Relaxed structures: U3O8

The amount of Hf in U3O8 was varied, by putting it in place of one U atom in cells of 33 and 22 atoms. In each cell the atoms and the lattice relaxed.

U3O8 (P-62m), spin-polarized, relaxed in HISS:
{"group": "P-62m", "cell": {"a": 6.749, "c": 4.091}, "sites": [["O", "2c", "1/3", "2/3", 0], ["O", "3f", 0, 0.7468, 0], ["O", "3g", 0, 0.3617, 0.5], ["U", "3f", 0, 0.3526, 0]]}

Hf substituting for U in U3O8 (P-62m), 11.1% Hf, spin-polarized, relaxed in PBEsol:
33
Lattice="3.3154 -5.7425 -4.1018 -6.7708 -0.0812 -4.1013 3.4557 5.8231 -4.1013" pbc="T T T"
O -1.229 -2.059 -10.235
O 2.397 0.035 -10.235
O -1.225 2.123 -10.189
O -2.655 -4.461 -8.207
O -0.083 -3.854 -8.211
O -3.362 -2.049 -8.188
U -1.22 -2.025 -8.199
O 3.379 -1.855 -8.211
O 0.847 -1.467 -8.192
O -1.778 -0.02 -8.193
U 2.364 0.044 -8.199
O 5.191 0.069 -8.207
O 0.906 1.529 -8.193
O 3.456 1.887 -8.188
U -1.212 2.1 -8.234
O -2.441 4.228 -8.209
O 2.094 -3.627 -6.19
O -4.355 -0.071 -6.188
O -1.213 2.101 -6.192
O 2.239 3.736 -6.188
O -1.212 -2.104 -6.131
O 2.428 -0.002 -6.131
Hf 2.092 -3.623 -4.112
U -1.186 -2.082 -4.101
O -3.395 -1.898 -4.102
O 0.942 -1.632 -4.107
U -4.451 -0.027 -4.102
O -1.644 -0.023 -4.11
U 2.396 -0.014 -4.101
O 0.842 1.412 -4.11
U -1.18 2.044 -4.069
O 3.341 1.991 -4.102
U 2.249 3.841 -4.102

Hf substituting for U in U3O8 (P-62m), 11.1% Hf, spin-polarized, relaxed in r2SCAN:
33
Lattice="3.3359 -5.7779 -4.1245 -6.8166 -0.0837 -4.1243 3.4808 5.8615 -4.1243" pbc="T T T"
O -1.26 -2.106 -10.241
O 2.454 0.038 -10.241
O -1.244 2.154 -10.196
O -0.087 -3.869 -8.259
O 3.394 -1.859 -8.259
O 0.832 -1.442 -8.261
O -1.78 -0.032 -8.266
O 0.918 1.525 -8.266
U -1.224 2.12 -8.295
O -2.674 -4.5 -8.203
O -3.377 -2.075 -8.208
U -1.231 -2.034 -8.244
U 2.377 0.049 -8.244
O 5.235 0.066 -8.203
O 3.485 1.887 -8.208
O -2.455 4.253 -8.223
O -1.224 2.121 -6.368
O 2.116 -3.664 -6.169
O -1.207 -2.111 -6.244
O -4.412 -0.06 -6.187
O 2.432 -0.01 -6.244
O 2.258 3.792 -6.187
Hf 2.109 -3.653 -4.169
O -1.645 -0.015 -4.152
O 0.835 1.417 -4.152
U -1.18 -2.084 -4.119
O -3.416 -1.902 -4.137
O 0.958 -1.66 -4.137
U -4.492 -0.027 -4.121
U 2.395 -0.02 -4.119
U -1.176 2.037 -4.074
O 3.355 2.008 -4.137
U 2.269 3.876 -4.121

Hf substituting for U in U3O8 (P-62m), 11.1% Hf, spin-polarized, relaxed in HSE06:
33
Lattice="3.272 -5.6673 -4.0989 -6.898 -0.2048 -4.0984 3.6263 5.8715 -4.0984" pbc="T T T"
O -1.26 -2.033 -10.156
O 2.391 0.074 -10.156
O -1.207 2.09 -10.18
O -2.783 -4.593 -8.176
O -0.217 -3.868 -8.207
O -3.453 -2.125 -8.199
U -1.248 -2.01 -8.197
O 3.458 -1.746 -8.207
O 0.844 -1.462 -8.187
O -1.845 -0.07 -8.189
U 2.365 0.076 -8.197
O 5.369 0.113 -8.176
O 0.983 1.563 -8.189
O 3.566 1.928 -8.199
U -1.201 2.08 -8.228
O -2.408 4.171 -8.181
O -1.263 -2.102 -6.254
O 2.452 0.043 -6.254
O 2.088 -3.616 -6.177
O -1.208 2.092 -6.21
O -4.491 -0.167 -6.124
O 2.39 3.806 -6.124
Hf 2.035 -3.524 -4.112
U -1.19 -2.074 -4.096
O -3.514 -1.821 -4.077
O 0.955 -1.654 -4.123
U -4.589 -0.137 -4.099
O -1.582 -0.092 -4.133
U 2.391 -0.007 -4.096
O 0.871 1.324 -4.133
U -1.169 2.025 -4.064
O 3.333 2.133 -4.077
U 2.413 3.906 -4.099

Hf substituting for U in U3O8 (P-62m), 16.7% Hf, spin-polarized, relaxed in PBEsol:
{"group": "Amm2", "cell": {"a": 8.179, "b": 11.835, "c": 6.578}, "sites": [["Hf", "2a", 0, 0, 0.6303], ["O", "2a", 0, 0, 0.2816], ["O", "2b", 0.5, 0, 0.2606], ["O", "4c", 0.2596, 0, 0.6286], ["O", "4d", 0, 0.1164, 0.8837], ["O", "4d", 0, 0.1681, 0.5075], ["O", "4e", 0.5, 0.1277, 0.872], ["O", "4e", 0.5, 0.1697, 0.496], ["O", "8f", 0.2511, 0.1774, 0.1807], ["U", "2b", 0.5, 0, 0.6353], ["U", "4d", 0, 0.1726, 0.1741], ["U", "4e", 0.5, 0.175, 0.173]]}

Hf substituting for U in U3O8 (P-62m), 16.7% Hf, spin-polarized, relaxed in r2SCAN:
{"group": "Amm2", "cell": {"a": 8.214, "b": 11.884, "c": 6.633}, "sites": [["Hf", "2a", 0, 0, 0.631], ["O", "2a", 0, 0, 0.2829], ["O", "2b", 0.5, 0, 0.2623], ["O", "4c", 0.2617, 0, 0.6277], ["O", "4d", 0, 0.1159, 0.8825], ["O", "4d", 0, 0.1672, 0.5081], ["O", "4e", 0.5, 0.1248, 0.8726], ["O", "4e", 0.5, 0.1702, 0.4966], ["O", "8f", 0.2404, 0.1777, 0.1809], ["U", "2b", 0.5, 0, 0.6356], ["U", "4d", 0, 0.1726, 0.1734], ["U", "4e", 0.5, 0.1737, 0.1713]]}

Hf substituting for U in U3O8 (P-62m), 16.7% Hf, spin-polarized, relaxed in HSE06:
{"group": "Amm2", "cell": {"a": 8.186, "b": 11.939, "c": 6.571}, "sites": [["Hf", "2a", 0, 0, 0.6289], ["O", "2a", 0, 0, 0.2883], ["O", "2b", 0.5, 0, 0.2641], ["O", "4c", 0.2686, 0, 0.6277], ["O", "4d", 0, 0.1138, 0.8839], ["O", "4d", 0, 0.1674, 0.5084], ["O", "4e", 0.5, 0.1236, 0.876], ["O", "4e", 0.5, 0.1714, 0.4948], ["O", "8f", 0.2368, 0.1754, 0.1794], ["U", "2b", 0.5, 0, 0.6326], ["U", "4d", 0, 0.1711, 0.1734], ["U", "4e", 0.5, 0.1722, 0.1701]]}

Hf substituting for U in U3O8 (P-62m), 16.7% Hf, spin-polarized, relaxed in HISS:
{"group": "Amm2", "cell": {"a": 8.159, "b": 11.919, "c": 6.556}, "sites": [["Hf", "2a", 0, 0, 0.6301], ["O", "2a", 0, 0, 0.2903], ["O", "2b", 0.5, 0, 0.2626], ["O", "4c", 0.2724, 0, 0.6276], ["O", "4d", 0, 0.1139, 0.8831], ["O", "4d", 0, 0.1669, 0.5094], ["O", "4e", 0.5, 0.1247, 0.8772], ["O", "4e", 0.5, 0.1714, 0.4931], ["O", "8f", 0.2347, 0.1755, 0.1795], ["U", "2b", 0.5, 0, 0.6309], ["U", "4d", 0, 0.1715, 0.1742], ["U", "4e", 0.5, 0.1724, 0.1693]]}
